Relaxed structures: In3GaTeS3

The amount of Sn in In3GaTeS3 was varied, by putting it in place of one In atom (next to 1 In and 3 S) in cells of 32 and 16 atoms. In each cell the atoms and the lattice relaxed.

Sn substituting for In (next to 1 In and 3 S) in In3GaTeS3 (Pm), 8.33% Sn, relaxed in r2SCAN:
32
Lattice="9.1585 0 -0.0483 4.5792 -8.0337 -0.0242 -4.5503 0 -10.9412" pbc="T T T"
In 0.54 -3.989 -9.59
In 5.119 -4.045 -9.614
In 0.594 0 -9.593
Sn 5.089 0 -9.55
S 2.054 -6.068 -9.171
S 6.729 -6.02 -9.225
S 2.149 -2.014 -9.201
S -2.526 -1.965 -9.147
S 4.249 -4.069 -7.258
S -0.331 -3.965 -7.234
S -0.301 0 -7.232
S 4.26 0 -7.226
Ga 2.891 -6.062 -6.951
Ga 7.44 -5.966 -6.996
Ga 2.861 -2.067 -6.972
Ga -1.688 -1.972 -6.927
In 2.219 -6.021 -4.304
In 6.842 -6.016 -4.321
In 2.262 -2.018 -4.297
In 6.798 -2.013 -4.329
Te 4.691 -4.02 -3.895
Te 9.271 -4.014 -3.919
Te 0.142 0 -3.942
Te 4.686 0 -3.891
S 6.935 -6.037 -1.624
S 11.556 -6.03 -1.645
S 2.356 -1.997 -1.6
S 6.977 -2.004 -1.621
In 8.501 0 -1.307
In 3.915 -3.995 -1.178
In 8.494 -4.039 -1.202
In 3.906 0 -1.16

Sn substituting for In (next to 1 In and 3 S) in In3GaTeS3 (Pm), 8.33% Sn, relaxed in PBEsol:
32
Lattice="8.8367 0 -0.0716 4.4183 -7.9761 -0.0358 -4.3622 0 -10.8631" pbc="T T T"
In 0.546 -3.959 -9.513
In 4.964 -4.017 -9.549
In 0.605 0 -9.52
Sn 4.883 0 -9.486
S 2.093 -6.022 -9.183
S 6.629 -5.984 -9.227
S 2.211 -1.992 -9.191
S -2.326 -1.954 -9.147
S 4.229 -4.044 -7.146
S -0.189 -3.932 -7.11
S -0.185 0 -7.126
S 4.246 0 -7.076
Ga 7.23 -5.927 -6.965
Ga 2.804 -6.013 -6.934
Ga -1.614 -1.963 -6.898
Ga 2.811 -2.049 -6.93
In 2.139 -5.974 -4.303
In 6.587 -5.974 -4.328
In 2.168 -2.002 -4.292
In 6.557 -2.002 -4.339
Te 0.068 0 -3.98
Te 4.468 -3.992 -3.903
Te 8.886 -3.984 -3.939
Te 4.465 0 -3.901
S 11.059 -5.988 -1.666
S 6.583 -6.001 -1.634
S 2.165 -1.975 -1.598
S 6.641 -1.988 -1.63
In 8.226 0 -1.34
In 3.751 -3.961 -1.171
In 8.169 -4.015 -1.207
In 3.748 0 -1.152

Sn substituting for In (next to 1 In and 3 S) in In3GaTeS3 (Pm), 8.33% Sn, relaxed in HSE06:
32
Lattice="9.5001 0 -0.0808 4.7501 -8.0051 -0.0404 -4.6804 0 -10.7938" pbc="T T T"
In 0.605 -3.973 -9.468
In 5.355 -4.032 -9.508
In 0.663 0 -9.472
Sn 5.312 0 -9.439
S 6.952 -5.999 -9.105
S 2.202 -2.006 -9.064
S 2.101 -6.046 -9.032
S -2.649 -1.959 -8.992
S 4.376 -4.055 -7.196
S -0.374 -3.95 -7.155
S -0.344 0 -7.159
S 4.393 0 -7.143
Ga 3.045 -6.041 -6.853
Ga 7.769 -5.949 -6.907
Ga 3.019 -2.056 -6.866
Ga -1.705 -1.964 -6.812
In 2.209 -6.005 -4.253
In 7.022 -5.983 -4.269
In 6.959 -2 -4.293
In 2.272 -2.022 -4.229
Te 4.925 -4.006 -3.893
Te 9.675 -3.999 -3.933
Te 0.224 0 -3.924
Te 4.907 0 -3.882
S 12.086 -6.005 -1.713
S 7.336 -2 -1.673
S 7.301 -6.011 -1.646
S 2.551 -1.994 -1.606
In 8.867 0 -1.357
In 4.11 -3.985 -1.207
In 8.86 -4.02 -1.248
In 4.094 0 -1.182

Sn substituting for In (next to 1 In and 3 S) in In3GaTeS3 (Pm), 16.7% Sn, relaxed in r2SCAN (doubtful):
16
Lattice="-4.4947 4.0117 0.0485 4.4947 4.0117 -0.0485 0.0802 4.0117 -11.1619" pbc="T T T"
In 0.514 8.023 -9.751
Sn 0.533 4.012 -9.679
S 2.119 5.984 -9.36
S -2.375 6.051 -9.311
S -0.271 4.012 -7.299
S -0.224 8.023 -7.34
Ga 2.833 5.972 -7.091
Ga -1.662 6.063 -7.042
In -2.247 6.023 -4.351
In 2.248 6.012 -4.399
Te 0.1 4.012 -3.953
Te 0.124 8.023 -4.032
S -2.168 6.018 -1.579
S 2.327 6.017 -1.628
In 3.897 4.012 -1.34
In -0.612 4.012 -1.187

Sn substituting for In (next to 1 In and 3 S) in In3GaTeS3 (Pm), 16.7% Sn, relaxed in PBEsol:
16
Lattice="-4.349 3.9851 0.0526 4.349 3.9851 -0.0526 0.089 3.9851 -11.0592" pbc="T T T"
Sn 0.517 3.985 -9.575
In 0.504 7.97 -9.642
S -2.192 6.002 -9.278
S 2.157 5.954 -9.331
S -0.122 7.97 -7.2
S -0.151 3.985 -7.142
Ga 2.753 5.939 -7.037
Ga -1.596 6.016 -6.984
In 2.154 5.97 -4.376
In -2.195 5.985 -4.323
Te 0.07 7.97 -4.022
Te 0.048 3.985 -3.944
S -2.194 5.975 -1.564
S 2.155 5.98 -1.617
In 3.759 3.985 -1.324
In -0.606 3.985 -1.169

Sn substituting for In (next to 1 In and 3 S) in In3GaTeS3 (Pm), 16.7% Sn, relaxed in HSE06:
16
Lattice="-4.479 4.0054 0.0406 4.479 4.0054 -0.0406 0.0602 4.0054 -11.1949" pbc="T T T"
Sn 0.568 4.005 -9.763
In 0.506 8.011 -9.781
S 2.097 5.965 -9.412
S -2.382 6.052 -9.371
S -0.298 4.005 -7.452
S -0.223 8.011 -7.387
Ga 2.793 5.952 -7.131
Ga -1.686 6.064 -7.09
In -2.213 6.013 -4.376
In 2.266 6.003 -4.416
Te 0.105 4.005 -3.937
Te 0.125 8.011 -3.933
S 2.312 6.02 -1.572
S -2.167 5.996 -1.531
In 3.771 4.005 -1.273
In -0.615 4.005 -1.174
